Relaxed structures: ZrWS2

In ZrWS2, every W atom was replaced by Cr, Mo or Sb. Each began in the structure of ZrWS2, and the atoms and the lattice relaxed within its symmetry.

ZrCrS2 (Pmm2), held on the lattice of ZrWS2, spin-polarized, relaxed in PBE (Quantum ESPRESSO):
{"group": "Pmm2", "cell": {"a": 3.3, "b": 3.38, "c": 5.749}, "sites": [["Cr", "1c", 0.5, 0, 0.6473], ["S", "1b", 0, 0.5, 0.5217], ["S", "1d", 0.5, 0.5, 0.9885], ["Zr", "1a", 0, 0, 0.1758]]}
